Relaxed structures: Au2ZnSiO4

In Au2ZnSiO4, one O atom in 16 (3-fold site) was replaced by P or S. All runs used one cell of 32 atoms, in which the atoms and the lattice relaxed.

P substituting for O (3-fold site) in Au2ZnSiO4 (P-3m1), 1 in 16, relaxed in PBE (VASP):
{"group": "P3m1", "cell": {"a": 5.902, "c": 13.556}, "sites": [["Au", "1a", 0, 0, 0.2338], ["Au", "1b", "1/3", "2/3", 0.7606], ["Au", "3d", 0.0003, 0.5001, 0.2271], ["Au", "3d", 0.3324, 0.1662, 0.7578], ["O", "1a", 0, 0, 0.0823], ["O", "1b", "1/3", "2/3", 0.5767], ["O", "1b", "1/3", "2/3", 0.9099], ["O", "3d", 0.3304, 0.1652, 0.9074], ["O", "3d", 0.3311, 0.1655, 0.5834], ["O", "3d", 0.5016, 0.0032, 0.0724], ["O", "3d", 0.5036, 0.0072, 0.4561], ["P", "1a", 0, 0, 0.4045], ["Si", "1c", "2/3", "1/3", 0.519], ["Si", "3d", 0.1702, 0.3403, 0.5099], ["Zn", "1c", "2/3", "1/3", 0.9889], ["Zn", "3d", 0.1655, 0.331, 0.994]]}

S substituting for O (3-fold site) in Au2ZnSiO4 (P-3m1), 1 in 16, relaxed in PBE (VASP):
{"group": "P3m1", "cell": {"a": 5.762, "c": 15.63}, "sites": [["Au", "1a", 0, 0, 0.2261], ["Au", "1b", "1/3", "2/3", 0.7997], ["Au", "3d", 0.0001, 0.5001, 0.2184], ["Au", "3d", 0.3332, 0.1666, 0.7988], ["O", "1a", 0, 0, 0.0932], ["O", "1b", "1/3", "2/3", 0.5426], ["O", "1b", "1/3", "2/3", 0.9354], ["O", "3d", 0.3224, 0.1612, 0.5404], ["O", "3d", 0.3294, 0.1647, 0.9379], ["O", "3d", 0.5002, 0.0005, 0.4328], ["O", "3d", 0.5006, 0.0012, 0.0814], ["S", "1a", 0, 0, 0.3892], ["Si", "1c", "2/3", "1/3", 0.4859], ["Si", "3d", 0.1706, 0.3412, 0.4859], ["Zn", "1c", "2/3", "1/3", 0.0078], ["Zn", "3d", 0.1658, 0.3317, 0.0111]]}
